Relaxed structures: RhCoP

Films of RhCoP with (100) faces were cut to different thicknesses. Each has the bulk's composition, and bare surfaces. Indices refer to the conventional cell of the ordered crystal (P4/nmm). The in-plane lattice was held at the bulk's, and all atoms relaxed.

RhCoP (P4/nmm), relaxed in r2SCAN+rVV10:
{"group": "P4/nmm", "origin": 2, "cell": {"a": 3.502, "c": 5.701}, "sites": [["Co", "2a", 0.25, 0.75, 0], ["P", "2c", 0.25, 0.25, 0.236], ["Rh", "2c", 0.25, 0.25, 0.6281]]}

The (100) surface of RhCoP (P4/nmm), 3.5 Å film, spin-polarized, relaxed in r2SCAN:
6
Lattice="3.5141 0 0 0 5.7075 0 0 0 14.7469" pbc="T T F"
Co 0 5.607 6.446
Rh 1.757 2.042 6.645
P 1.757 4.305 6.732
P 0 1.402 8.015
Rh 0 3.666 8.102
Co 1.757 0.101 8.301

The (100) surface of RhCoP (P4/nmm), 3.5 Å film, spin-polarized, relaxed in PBEsol:
6
Lattice="3.4938 0 0 0 5.7002 0 0 0 14.7469" pbc="T T F"
Co 0 5.616 6.454
Rh 1.747 2.036 6.669
P 1.747 4.311 6.708
P 0 1.389 8.039
Rh 0 3.664 8.077
Co 1.747 0.084 8.292

The (100) surface of RhCoP (P4/nmm), 3.5 Å film, spin-polarized, relaxed in r2SCAN+rVV10:
6
Lattice="3.5028 0 0 0 5.7014 0 0 0 14.7469" pbc="T T F"
Co 0 5.607 6.446
Rh 1.751 2.036 6.643
P 1.751 4.299 6.72
P 0 1.402 8.027
Rh 0 3.666 8.104
Co 1.751 0.094 8.301

The (100) surface of RhCoP (P4/nmm), 8.7 Å film, relaxed in r2SCAN:
15
Lattice="3.5141 0 0 0 5.7075 0 0 0 19.9877" pbc="T T F"
P 1.757 4.343 6.521
Co 0 5.607 6.489
Rh 1.757 2.099 6.724
P 0 1.366 8.146
Rh 0 3.654 8.241
Co 1.757 5.689 8.256
Co 0 0.075 9.994
Rh 1.757 2.156 9.994
P 1.757 4.385 9.994
Rh 0 3.654 11.747
Co 1.757 5.689 11.732
P 0 1.366 11.841
Rh 1.757 2.099 13.264
P 1.757 4.343 13.467
Co 0 5.607 13.499

The (100) surface of RhCoP (P4/nmm), 8.7 Å film, relaxed in PBEsol:
15
Lattice="3.4938 0 0 0 5.7002 0 0 0 19.9877" pbc="T T F"
P 1.747 4.333 6.528
Co 0 5.613 6.499
Rh 1.747 2.095 6.763
P 0 1.368 8.169
Rh 0 3.66 8.262
Co 1.747 5.675 8.26
Co 0 0.074 9.994
Rh 1.747 2.138 9.994
P 1.747 4.367 9.994
Rh 0 3.66 11.726
Co 1.747 5.675 11.727
P 0 1.368 11.819
Rh 1.747 2.095 13.225
P 1.747 4.333 13.459
Co 0 5.613 13.488

The (100) surface of RhCoP (P4/nmm), 8.7 Å film, relaxed in r2SCAN+rVV10:
15
Lattice="3.5028 0 0 0 5.7014 0 0 0 19.9877" pbc="T T F"
P 1.751 4.339 6.52
Co 0 5.606 6.496
Rh 1.751 2.097 6.736
P 0 1.366 8.156
Rh 0 3.653 8.252
Co 1.751 5.682 8.259
Co 0 0.072 9.994
Rh 1.751 2.146 9.994
P 1.751 4.374 9.994
Rh 0 3.653 11.736
Co 1.751 5.682 11.729
P 0 1.366 11.832
Rh 1.751 2.097 13.252
P 1.751 4.339 13.467
Co 0 5.606 13.492

The (100) surface of RhCoP (P4/nmm), 14.0 Å film, relaxed in r2SCAN:
24
Lattice="3.5141 0 0 0 5.7075 0 0 0 25.2285" pbc="T T F"
P 1.757 4.238 6.518
Co 0 5.506 6.469
Rh 1.757 1.99 6.694
P 0 1.265 8.113
Rh 0 3.549 8.203
Co 1.757 5.587 8.24
Rh 1.757 2.086 9.99
P 1.757 4.322 10.03
Co 0 5.689 9.956
P 0 1.334 11.708
Rh 0 3.574 11.719
Co 1.757 5.701 11.74
Co 0 0.007 13.488
Rh 1.757 2.134 13.51
P 1.757 4.373 13.521
P 0 1.385 15.198
Rh 0 3.621 15.238
Co 1.757 0.019 15.273
Co 0 0.121 16.989
Rh 1.757 2.158 17.025
P 1.757 4.442 17.116
Rh 0 3.717 18.535
P 0 1.47 18.711
Co 1.757 0.202 18.76

The (100) surface of RhCoP (P4/nmm), 14.0 Å film, relaxed in PBEsol:
24
Lattice="3.4938 0 0 0 5.7002 0 0 0 25.2285" pbc="T T F"
P 1.747 4.247 6.54
Co 0 5.528 6.498
Rh 1.747 2.006 6.748
P 0 1.286 8.155
Rh 0 3.573 8.247
Co 1.747 5.592 8.261
Rh 1.747 2.083 9.998
P 1.747 4.318 10.039
Co 0 5.692 9.976
P 0 1.343 11.721
Rh 0 3.579 11.73
Co 1.747 5.697 11.745
Co 0 0.003 13.484
Rh 1.747 2.121 13.498
P 1.747 4.357 13.507
P 0 1.382 15.189
Rh 0 3.617 15.231
Co 1.747 0.008 15.253
Co 0 0.108 16.967
Rh 1.747 2.127 16.982
P 1.747 4.414 17.073
Rh 0 3.694 18.48
Co 1.747 0.172 18.731
P 0 1.453 18.689

The (100) surface of RhCoP (P4/nmm), 14.0 Å film, relaxed in r2SCAN+rVV10:
24
Lattice="3.5028 0 0 0 5.7014 0 0 0 25.2285" pbc="T T F"
P 1.751 4.239 6.527
Co 0 5.51 6.487
Rh 1.751 1.995 6.716
P 0 1.272 8.134
Rh 0 3.554 8.227
Co 1.751 5.585 8.253
Rh 1.751 2.082 9.998
P 1.751 4.317 10.036
Co 0 5.685 9.966
P 0 1.336 11.713
Rh 0 3.574 11.724
Co 1.751 5.695 11.743
Co 0 0.006 13.486
Rh 1.751 2.128 13.504
P 1.751 4.365 13.515
P 0 1.385 15.192
Rh 0 3.619 15.231
Co 1.751 0.016 15.262
Co 0 0.116 16.976
Rh 1.751 2.147 17.002
P 1.751 4.43 17.095
Rh 0 3.706 18.513
Co 1.751 0.191 18.742
P 0 1.462 18.701

The (100) surface of RhCoP (P4/nmm), 19.2 Å film, relaxed in r2SCAN:
33
Lattice="3.5141 0 0 0 5.7075 0 0 0 30.4693" pbc="T T F"
P 1.757 4.29 6.5
Co 0 5.559 6.453
Rh 1.757 2.042 6.68
P 0 1.317 8.1
Rh 0 3.602 8.188
Co 1.757 5.638 8.223
Co 0 0.032 9.941
Rh 1.757 2.137 9.971
P 1.757 4.372 10.009
Co 1.757 0.04 11.72
P 0 1.381 11.701
Rh 0 3.621 11.706
Co 0 0.045 13.474
Rh 1.757 2.171 13.481
P 1.757 4.409 13.483
Co 1.757 0.048 15.235
P 0 1.39 15.235
Rh 0 3.63 15.235
Co 0 0.045 16.996
Rh 1.757 2.171 16.989
P 1.757 4.409 16.986
Co 1.757 0.04 18.749
P 0 1.381 18.768
Rh 0 3.621 18.763
Co 0 0.032 20.528
Rh 1.757 2.137 20.498
P 1.757 4.372 20.46
Co 1.757 5.638 22.246
Rh 0 3.602 22.281
P 0 1.317 22.369
Rh 1.757 2.042 23.789
P 1.757 4.29 23.969
Co 0 5.559 24.016

The (100) surface of RhCoP (P4/nmm), 19.2 Å film, relaxed in PBEsol:
33
Lattice="3.4938 0 0 0 5.7002 0 0 0 30.4693" pbc="T T F"
P 1.747 4.289 6.539
Co 0 5.571 6.498
Rh 1.747 2.048 6.751
P 0 1.328 8.158
Rh 0 3.616 8.246
Co 1.747 5.632 8.261
Co 0 0.032 9.977
Rh 1.747 2.124 9.995
P 1.747 4.358 10.037
Co 1.747 0.036 11.742
P 0 1.381 11.728
Rh 0 3.617 11.733
Co 0 0.037 13.485
Rh 1.747 2.153 13.491
P 1.747 4.388 13.492
Co 1.747 0.038 15.235
P 0 1.386 15.235
Rh 0 3.624 15.235
Co 0 0.037 16.984
Rh 1.747 2.153 16.978
P 1.747 4.388 16.978
Co 1.747 0.036 18.727
P 0 1.381 18.741
Rh 0 3.617 18.736
P 1.747 4.358 20.433
Co 0 0.032 20.492
Rh 1.747 2.124 20.474
Rh 0 3.616 22.224
Co 1.747 5.632 22.208
P 0 1.328 22.311
Rh 1.747 2.048 23.719
P 1.747 4.289 23.931
Co 0 5.571 23.972

The (100) surface of RhCoP (P4/nmm), 19.2 Å film, relaxed in r2SCAN+rVV10:
33
Lattice="3.5028 0 0 0 5.7014 0 0 0 30.4693" pbc="T T F"
P 1.751 4.29 6.519
Co 0 5.562 6.48
Rh 1.751 2.046 6.712
P 0 1.322 8.13
Rh 0 3.605 8.221
Co 1.751 5.635 8.246
Co 0 0.031 9.962
Rh 1.751 2.13 9.989
P 1.751 4.363 10.025
Co 1.751 0.037 11.733
P 0 1.379 11.717
Rh 0 3.617 11.722
Co 0 0.041 13.481
Rh 1.751 2.162 13.488
P 1.751 4.397 13.489
Co 1.751 0.043 15.235
P 0 1.386 15.235
Rh 0 3.625 15.235
Co 0 0.041 16.989
Rh 1.751 2.162 16.982
P 1.751 4.397 16.981
Co 1.751 0.037 18.736
Rh 0 3.617 18.747
P 0 1.379 18.753
P 1.751 4.363 20.444
Co 0 0.031 20.508
Rh 1.751 2.13 20.481
Rh 0 3.605 22.248
Co 1.751 5.635 22.223
P 0 1.322 22.339
Rh 1.751 2.046 23.758
P 1.751 4.29 23.95
Co 0 5.562 23.989
